Relaxed structures: Hf2ZrS4Te2

Sheets with different numbers of (001) layers were taken from layered Hf2ZrS4Te2, stacked as in the bulk. Indices refer to the conventional cell of the ordered crystal (C2/m). Each sheet stands free in vacuum, and its atoms and in-plane lattice relaxed.

Hf2ZrS4Te2 (C2/m), relaxed in r2SCAN+D3(BJ):
{"group": "C2/m", "cell": {"a": 6.487, "b": 11.257, "c": 6.502, "beta": 96.01}, "sites": [["Hf", "4g", 0, 0.1749, 0], ["S", "8j", 0.1933, 0.3346, 0.2138], ["Te", "4i", 0.1891, 0, 0.2876], ["Zr", "2b", 0, 0.5, 0]]}

A sheet of Hf2ZrS4Te2 (C2/m), 1 layer, relaxed in r2SCAN+D3(BJ):
9
Lattice="6.5108 0 0 -3.2554 5.6324 0 0 0 16.7629" pbc="T T F"
Te 1.03 0 6.511
S 4.372 1.857 7.007
S 1.116 3.775 7.007
Zr 3.255 0 8.381
Hf 0 1.97 8.381
Hf 3.255 3.663 8.381
S 2.139 1.857 9.756
S -1.116 3.775 9.756
Te 5.481 0 10.252

A sheet of Hf2ZrS4Te2 (C2/m), 1 layer, relaxed in PBE+D3(BJ):
9
Lattice="6.454 0 0 -3.227 5.5787 0 0 0 16.7629" pbc="T T F"
Te 1.027 0 6.487
S 4.332 1.838 6.98
S 1.105 3.741 6.98
Zr 3.227 0 8.381
Hf 0 1.947 8.381
Hf 3.227 3.632 8.381
S 2.122 1.838 9.783
S -1.105 3.741 9.783
Te 5.427 0 10.276

A sheet of Hf2ZrS4Te2 (C2/m), 2 layers, relaxed in r2SCAN+D3(BJ):
18
Lattice="6.4999 0 0 -3.2499 5.6291 0 0 0 23.0587" pbc="T T F"
Te 1.019 0 6.417
S 4.358 1.859 6.91
S 1.108 3.77 6.91
Zr 3.244 0 8.277
Hf -0.004 1.969 8.292
Hf 3.246 3.66 8.292
S 2.133 1.859 9.669
S -1.117 3.77 9.669
Te 5.456 0 10.147
Te 1.627 0 12.911
S 4.95 1.859 13.39
S 1.7 3.77 13.39
Zr 3.839 0 14.782
Hf 0.587 1.969 14.766
Hf 3.837 3.66 14.766
S 2.725 1.859 16.149
S -0.525 3.77 16.149
Te 6.064 0 16.642

A sheet of Hf2ZrS4Te2 (C2/m), 2 layers, relaxed in PBE+D3(BJ):
18
Lattice="6.4363 0 0 -3.2181 5.5721 0 0 0 23.0587" pbc="T T F"
Te 1.035 0 6.477
S 4.336 1.84 6.967
S 1.118 3.732 6.967
Zr 3.233 0 8.356
Hf 0.019 1.944 8.38
Hf 3.237 3.628 8.38
S 2.137 1.839 9.782
S -1.081 3.733 9.782
Te 5.415 0 10.253
Te 1.599 0 12.806
S 4.876 1.839 13.276
S 1.658 3.733 13.276
Zr 3.78 0 14.703
Hf 0.558 1.944 14.679
Hf 3.776 3.628 14.679
S 2.677 1.84 16.092
S -0.541 3.732 16.092
Te 5.978 0 16.582
